Relaxed structures: CsRbGeCl4

A uniaxial stress strained CsRbGeCl4 along [110]. Positive strain is tensile. The atoms and the rest of the lattice relaxed, so that the only stress is the imposed one.

CsRbGeCl4 (I4mm), relaxed in LDA (VASP):
{"group": "I4mm", "cell": {"a": 5.086, "c": 16.256}, "sites": [["Cl", "2a", 0, 0, 0.2003], ["Cl", "2a", 0, 0, 0.5225], ["Cl", "4b", 0, 0.5, 0.3536], ["Cs", "2a", 0, 0, 0.9999], ["Ge", "2a", 0, 0, 0.357], ["Rb", "2a", 0, 0, 0.7181]]}

CsRbGeCl4 (I4mm), relaxed in TPSSh (VASP):
{"group": "I4mm", "cell": {"a": 5.263, "c": 16.88}, "sites": [["Cl", "2a", 0, 0, 0.2044], ["Cl", "2a", 0, 0, 0.5221], ["Cl", "4b", 0, 0.5, 0.3526], ["Cs", "2a", 0, 0, 0.0007], ["Ge", "2a", 0, 0, 0.3554], ["Rb", "2a", 0, 0, 0.7173]]}

CsRbGeCl4 (I4mm), -1% uniaxial strain along [110], relaxed in HSE06 (our DFT code):
{"group": "Fmm2", "cell": {"a": 7.374, "b": 7.485, "c": 17.008}, "sites": [["Cl", "4a", 0, 0, 0.4761], ["Cl", "4a", 0, 0, 0.7942], ["Cl", "8b", 0.25, 0.25, 0.1482], ["Cs", "4a", 0, 0, 0.9985], ["Ge", "4a", 0, 0, 0.6466], ["Rb", "4a", 0, 0, 0.2833]]}

CsRbGeCl4 (I4mm), -1% uniaxial strain along [110], relaxed in PBEsol (our DFT code):
{"group": "Fmm2", "cell": {"a": 7.249, "b": 7.363, "c": 16.635}, "sites": [["Cl", "4a", 0, 0, 0.4794], ["Cl", "4a", 0, 0, 0.7978], ["Cl", "8b", 0.25, 0.25, 0.1461], ["Cs", "4a", 0, 0, 0.9995], ["Ge", "4a", 0, 0, 0.6436], ["Rb", "4a", 0, 0, 0.2825]]}

CsRbGeCl4 (I4mm), -1% uniaxial strain along [110], relaxed in r2SCAN (our DFT code):
{"group": "Fmm2", "cell": {"a": 7.317, "b": 7.43, "c": 16.909}, "sites": [["Cl", "4a", 0, 0, 0.4764], ["Cl", "4a", 0, 0, 0.7953], ["Cl", "8b", 0.25, 0.25, 0.1478], ["Cs", "4a", 0, 0, 0.9991], ["Ge", "4a", 0, 0, 0.6461], ["Rb", "4a", 0, 0, 0.2826]]}

CsRbGeCl4 (I4mm), -1% uniaxial strain along [110], relaxed in TPSSh (VASP):
{"group": "Fmm2", "cell": {"a": 7.367, "b": 7.484, "c": 16.9}, "sites": [["Cl", "4a", 0, 0, 0.4779], ["Cl", "4a", 0, 0, 0.7956], ["Cl", "8b", 0.25, 0.25, 0.1475], ["Cs", "4a", 0, 0, 0.9991], ["Ge", "4a", 0, 0, 0.6446], ["Rb", "4a", 0, 0, 0.2829]]}

CsRbGeCl4 (I4mm), -1% uniaxial strain along [110], relaxed in LDA (CP2K):
{"group": "Fmm2", "cell": {"a": 7.112, "b": 7.222, "c": 16.343}, "sites": [["Cl", "4a", 0, 0, 0.4783], ["Cl", "4a", 0, 0, 0.7988], ["Cl", "8b", 0.25, 0.25, 0.1463], ["Cs", "4a", 0, 0, 0.9996], ["Ge", "4a", 0, 0, 0.6435], ["Rb", "4a", 0, 0, 0.2823]]}

CsRbGeCl4 (I4mm), +1% uniaxial strain along [110], relaxed in HSE06 (our DFT code):
{"group": "Fmm2", "cell": {"a": 7.411, "b": 7.523, "c": 16.959}, "sites": [["Cl", "4a", 0, 0, 0.2057], ["Cl", "4a", 0, 0, 0.5238], ["Cl", "8b", 0.25, 0.25, 0.3519], ["Cs", "4a", 0, 0, 0.0011], ["Ge", "4a", 0, 0, 0.3535], ["Rb", "4a", 0, 0, 0.7171]]}

CsRbGeCl4 (I4mm), +1% uniaxial strain along [110], relaxed in PBEsol (our DFT code):
{"group": "Fmm2", "cell": {"a": 7.283, "b": 7.395, "c": 16.596}, "sites": [["Cl", "4a", 0, 0, 0.2022], ["Cl", "4a", 0, 0, 0.5207], ["Cl", "8b", 0.25, 0.25, 0.3539], ["Cs", "4a", 0, 0, 0.0001], ["Ge", "4a", 0, 0, 0.3564], ["Rb", "4a", 0, 0, 0.7178]]}

CsRbGeCl4 (I4mm), +1% uniaxial strain along [110], relaxed in r2SCAN (our DFT code):
{"group": "Fmm2", "cell": {"a": 7.358, "b": 7.465, "c": 16.864}, "sites": [["Cl", "4a", 0, 0, 0.2046], ["Cl", "4a", 0, 0, 0.5236], ["Cl", "8b", 0.25, 0.25, 0.3522], ["Cs", "4a", 0, 0, 0.0005], ["Ge", "4a", 0, 0, 0.3539], ["Rb", "4a", 0, 0, 0.7178]]}

CsRbGeCl4 (I4mm), +1% uniaxial strain along [110], relaxed in TPSSh (VASP):
{"group": "Fmm2", "cell": {"a": 7.405, "b": 7.516, "c": 16.858}, "sites": [["Cl", "4a", 0, 0, 0.2043], ["Cl", "4a", 0, 0, 0.5221], ["Cl", "8b", 0.25, 0.25, 0.3526], ["Cs", "4a", 0, 0, 0.0006], ["Ge", "4a", 0, 0, 0.3554], ["Rb", "4a", 0, 0, 0.7174]]}

CsRbGeCl4 (I4mm), +1% uniaxial strain along [110], relaxed in LDA (CP2K):
{"group": "Fmm2", "cell": {"a": 7.144, "b": 7.256, "c": 16.307}, "sites": [["Cl", "4a", 0, 0, 0.2012], ["Cl", "4a", 0, 0, 0.5218], ["Cl", "8b", 0.25, 0.25, 0.3537], ["Cs", "4a", 0, 0, 0], ["Ge", "4a", 0, 0, 0.3565], ["Rb", "4a", 0, 0, 0.7181]]}

CsRbGeCl4 (I4mm), +2% uniaxial strain along [110], relaxed in HSE06 (our DFT code):
{"group": "Fmm2", "cell": {"a": 7.376, "b": 7.598, "c": 16.933}, "sites": [["Cl", "4a", 0, 0, 0.2056], ["Cl", "4a", 0, 0, 0.5238], ["Cl", "8b", 0.25, 0.25, 0.3519], ["Cs", "4a", 0, 0, 0.0009], ["Ge", "4a", 0, 0, 0.3536], ["Rb", "4a", 0, 0, 0.7173]]}

CsRbGeCl4 (I4mm), +2% uniaxial strain along [110], relaxed in PBEsol (our DFT code):
{"group": "Fmm2", "cell": {"a": 7.245, "b": 7.468, "c": 16.575}, "sites": [["Cl", "4a", 0, 0, 0.2021], ["Cl", "4a", 0, 0, 0.5207], ["Cl", "8b", 0.25, 0.25, 0.3539], ["Cs", "4a", 0, 0, 0.9999], ["Ge", "4a", 0, 0, 0.3564], ["Rb", "4a", 0, 0, 0.718]]}

CsRbGeCl4 (I4mm), +2% uniaxial strain along [110], relaxed in r2SCAN (our DFT code):
{"group": "Fmm2", "cell": {"a": 7.324, "b": 7.539, "c": 16.841}, "sites": [["Cl", "4a", 0, 0, 0.2046], ["Cl", "4a", 0, 0, 0.5236], ["Cl", "8b", 0.25, 0.25, 0.3522], ["Cs", "4a", 0, 0, 0.0003], ["Ge", "4a", 0, 0, 0.354], ["Rb", "4a", 0, 0, 0.718]]}

CsRbGeCl4 (I4mm), +2% uniaxial strain along [110], relaxed in LDA (VASP):
{"group": "Fmm2", "cell": {"a": 7.111, "b": 7.338, "c": 16.221}, "sites": [["Cl", "4a", 0, 0, 0.2002], ["Cl", "4a", 0, 0, 0.5226], ["Cl", "8b", 0.25, 0.25, 0.3536], ["Cs", "4a", 0, 0, 0.9995], ["Ge", "4a", 0, 0, 0.357], ["Rb", "4a", 0, 0, 0.7184]]}

CsRbGeCl4 (I4mm), +2% uniaxial strain along [110], relaxed in TPSSh (VASP):
{"group": "Fmm2", "cell": {"a": 7.368, "b": 7.591, "c": 16.836}, "sites": [["Cl", "4a", 0, 0, 0.2043], ["Cl", "4a", 0, 0, 0.5221], ["Cl", "8b", 0.25, 0.25, 0.3526], ["Cs", "4a", 0, 0, 0.0004], ["Ge", "4a", 0, 0, 0.3554], ["Rb", "4a", 0, 0, 0.7176]]}

CsRbGeCl4 (I4mm), +2% uniaxial strain along [110], other dimensions held, relaxed in HSE06 (our DFT code):
{"group": "Fmm2", "cell": {"a": 7.449, "b": 7.598, "c": 16.973}, "sites": [["Cl", "4a", 0, 0, 0.2061], ["Cl", "4a", 0, 0, 0.5239], ["Cl", "8b", 0.25, 0.25, 0.3517], ["Cs", "4a", 0, 0, 0.0006], ["Ge", "4a", 0, 0, 0.3533], ["Rb", "4a", 0, 0, 0.7175]]}

CsRbGeCl4 (I4mm), +2% uniaxial strain along [110], other dimensions held, relaxed in PBEsol (our DFT code):
{"group": "Fmm2", "cell": {"a": 7.322, "b": 7.468, "c": 16.616}, "sites": [["Cl", "4a", 0, 0, 0.2025], ["Cl", "4a", 0, 0, 0.5203], ["Cl", "8b", 0.25, 0.25, 0.3539], ["Cs", "4a", 0, 0, 0.9997], ["Ge", "4a", 0, 0, 0.3564], ["Rb", "4a", 0, 0, 0.7183]]}

CsRbGeCl4 (I4mm), +2% uniaxial strain along [110], other dimensions held, relaxed in r2SCAN (our DFT code):
{"group": "Fmm2", "cell": {"a": 7.391, "b": 7.539, "c": 16.89}, "sites": [["Cl", "4a", 0, 0, 0.2051], ["Cl", "4a", 0, 0, 0.5236], ["Cl", "8b", 0.25, 0.25, 0.3521], ["Cs", "4a", 0, 0, 0.0001], ["Ge", "4a", 0, 0, 0.3538], ["Rb", "4a", 0, 0, 0.7182]]}

CsRbGeCl4 (I4mm), +2% uniaxial strain along [110], other dimensions held, relaxed in TPSSh (VASP):
{"group": "Fmm2", "cell": {"a": 7.442, "b": 7.591, "c": 16.879}, "sites": [["Cl", "4a", 0, 0, 0.2047], ["Cl", "4a", 0, 0, 0.522], ["Cl", "8b", 0.25, 0.25, 0.3525], ["Cs", "4a", 0, 0, 0.0001], ["Ge", "4a", 0, 0, 0.3552], ["Rb", "4a", 0, 0, 0.7179]]}

CsRbGeCl4 (I4mm), +2% uniaxial strain along [110], other dimensions held, relaxed in LDA (CP2K):
{"group": "Fmm2", "cell": {"a": 7.184, "b": 7.328, "c": 16.323}, "sites": [["Cl", "4a", 0, 0, 0.2014], ["Cl", "4a", 0, 0, 0.5214], ["Cl", "8b", 0.25, 0.25, 0.3538], ["Cs", "4a", 0, 0, 0.9996], ["Ge", "4a", 0, 0, 0.3565], ["Rb", "4a", 0, 0, 0.7186]]}
